Relaxed structures: PbZrO3

Shear strain was applied to PbZrO3 between [1-100] and [0001]. The strain is the decrease of the right angle between them, in hundredths of a radian. Indices refer to the conventional cell of the ordered crystal (R-3c). Only the atoms relaxed in the strained cells.

PbZrO3 (R-3c), unstable to distortion according to a learned potential, relaxed in revTPSS (VASP):
{"group": "R-3c", "cell": {"a": 5.867, "c": 14.2}, "sites": [["O", "18e", 0, 0.4317, 0.25], ["Pb", "6a", 0, 0, 0.25], ["Zr", "6b", 0, 0, 0]]}

PbZrO3 (R-3c), +1.5% shear strain between [1-100] and [0001], relaxed in HSE06 (VASP):
{"group": "C2/c", "cell": {"a": 10.127, "b": 5.85, "c": 5.786, "beta": 124.81}, "sites": [["O", "4e", 0, 0.197, 0.25], ["O", "8f", 0.2279, 0.4568, 0.1842], ["Pb", "4e", 0, 0.2393, 0.75], ["Zr", "4d", 0.25, 0.25, 0.5]]}

PbZrO3 (R-3c), +1.5% shear strain between [1-100] and [0001], relaxed in PBEsol (VASP):
{"group": "C2/c", "cell": {"a": 10.075, "b": 5.845, "c": 5.762, "beta": 124.58}, "sites": [["O", "4e", 0, 0.1943, 0.25], ["O", "8f", 0.2263, 0.4546, 0.1804], ["Pb", "4e", 0, 0.2398, 0.75], ["Zr", "4d", 0.25, 0.25, 0.5]]}

PbZrO3 (R-3c), +1.5% shear strain between [1-100] and [0001], relaxed in r2SCAN (VASP):
{"group": "C2/c", "cell": {"a": 10.142, "b": 5.869, "c": 5.797, "beta": 124.72}, "sites": [["O", "4e", 0, 0.1955, 0.25], ["O", "8f", 0.2268, 0.456, 0.1823], ["Pb", "4e", 0, 0.24, 0.75], ["Zr", "4d", 0.25, 0.25, 0.5]]}

PbZrO3 (R-3c), +3% shear strain between [1-100] and [0001], relaxed in HSE06 (VASP):
{"group": "C2/c", "cell": {"a": 10.134, "b": 5.85, "c": 5.744, "beta": 124.28}, "sites": [["O", "4e", 0, 0.2992, 0.25], ["O", "8f", 0.2306, 0.046, 0.7777], ["Pb", "4e", 0, 0.2633, 0.75], ["Zr", "4d", 0.25, 0.25, 0.5]]}

PbZrO3 (R-3c), +3% shear strain between [1-100] and [0001], relaxed in PBEsol (VASP):
{"group": "C2/c", "cell": {"a": 10.123, "b": 5.845, "c": 5.721, "beta": 124.4}, "sites": [["O", "4e", 0, 0.1989, 0.25], ["O", "8f", 0.2294, 0.4515, 0.1795], ["Pb", "4e", 0, 0.2371, 0.75], ["Zr", "4d", 0.25, 0.25, 0.5]]}

PbZrO3 (R-3c), +3% shear strain between [1-100] and [0001], relaxed in r2SCAN (VASP):
{"group": "C2/c", "cell": {"a": 10.166, "b": 5.869, "c": 5.755, "beta": 124.33}, "sites": [["O", "4e", 0, 0.3004, 0.25], ["O", "8f", 0.2297, 0.047, 0.778], ["Pb", "4e", 0, 0.2626, 0.75], ["Zr", "4d", 0.25, 0.25, 0.5]]}

PbZrO3 (R-3c), +4.5% shear strain between [1-100] and [0001], relaxed in HSE06 (VASP):
{"group": "C2/c", "cell": {"a": 10.135, "b": 5.85, "c": 5.703, "beta": 123.7}, "sites": [["O", "4e", 0, 0.2959, 0.25], ["O", "8f", 0.2328, 0.0482, 0.7829], ["Pb", "4e", 0, 0.2652, 0.75], ["Zr", "4d", 0.25, 0.25, 0.5]]}

PbZrO3 (R-3c), +4.5% shear strain between [1-100] and [0001], relaxed in PBEsol (VASP):
{"group": "C2/c", "cell": {"a": 10.127, "b": 5.845, "c": 5.68, "beta": 123.84}, "sites": [["O", "4e", 0, 0.2979, 0.25], ["O", "8f", 0.2313, 0.0507, 0.7841], ["Pb", "4e", 0, 0.2645, 0.75], ["Zr", "4d", 0.25, 0.25, 0.5]]}

PbZrO3 (R-3c), +4.5% shear strain between [1-100] and [0001], relaxed in r2SCAN (VASP):
{"group": "C2/c", "cell": {"a": 10.167, "b": 5.869, "c": 5.714, "beta": 123.76}, "sites": [["O", "4e", 0, 0.297, 0.25], ["O", "8f", 0.232, 0.0493, 0.7832], ["Pb", "4e", 0, 0.2644, 0.75], ["Zr", "4d", 0.25, 0.25, 0.5]]}

PbZrO3 (R-3c), +4.5% shear strain between [1-100] and [0001], relaxed in revTPSS (VASP):
{"group": "C2/c", "cell": {"a": 10.166, "b": 5.868, "c": 5.697, "beta": 123.88}, "sites": [["O", "4e", 0, 0.2982, 0.25], ["O", "8f", 0.2319, 0.0525, 0.7869], ["Pb", "4e", 0, 0.266, 0.75], ["Zr", "4d", 0.25, 0.25, 0.5]]}
